Computed properties of Ta4V2N3 (C2/m)

This crystal was built from Ta2N (P-31m) by replacing 33.3% of the Ta by V in an ordered pattern.

We optimised the atoms and lattice with plane-wave r2SCAN, keeping the symmetry. For comparison we relaxed it with PBEsol and the machine-learned potential PET-OMat-S.

Computing times, on virtual CPUs of a shared AMD EPYC server
Method | k-points | One run
r2SCAN | 8×8×7 | 88 s on 1 CPU
PBEsol | 8×8×7 | 67 s on 1 CPU
PET-OMat-S | n/a | under 1 s on 1 CPU
PBEsol+DMFT (w2dynamics) | 8×8×8 | not given
One run is the wall time to compute the 9-atom cell from scratch, at fixed geometry with those k-points, plus any analysis of its bands, orbitals and charges, which differs between methods. DMFT's k-points and times are for primitive cells, which can have fewer atoms, and one run covers its bands and all the iterations of its loop.

The density of states is a broadened average over interpolated bands, and can be 20% or more from the value at the Fermi level itself.

Formation energy (eV/atom): r2SCAN gives −1.018, PBEsol gives −1.043, PET-OMat-S gives −0.919
Volume per atom (Å³): r2SCAN gives 12.36, PBEsol gives 12.17, PET-OMat-S gives 12.58
Bulk modulus (GPa): PBEsol gives 293, PET-OMat-S gives 259
Density of states within 0.4 eV of E_F (states/eV per atom): r2SCAN gives 0.50, PBEsol gives 0.52
Shear modulus (GPa): PBEsol gives 146, PET-OMat-S gives 107
Debye temperature from elasticity (K): PBEsol gives 482, PET-OMat-S gives 416

It has no band gap in r2SCAN, and the states at the Fermi level are mainly V d and Ta d. Dynamical mean-field theory (PBEsol+DMFT in w2dynamics; U = 5.8 eV and J = 0.64 eV on V d; a static U of 6 eV on N p) describes the paramagnet at 600 K. Such results depend on U and J, and some true Mott insulators stay metals. The paramagnet is a Fermi liquid. It has a mass enhancement of 1.2 and no large unscreened d moment.

At 0 K, r2SCAN finds no imaginary vibration at the zone centre. Its r2SCAN energy of mixing from Ta2N and V2N in the P-31m structure is +33 meV/atom.

The crystal is monoclinic (C2/m). Its primitive cell in fractional coordinates:
a, b, c = 5.187, 5.187, 4.834 Å; α, β, γ = 88.41°, 88.41°, 121.06°
N 0 0 0
N 0.3345 0.6655 0.5
N 0.6655 0.3345 0.5
Ta 0.343 0.0145 0.2406
Ta 0.657 0.9855 0.7594
Ta 0.0145 0.343 0.2406
Ta 0.9855 0.657 0.7594
V 0.6713 0.6713 0.261
V 0.3287 0.3287 0.739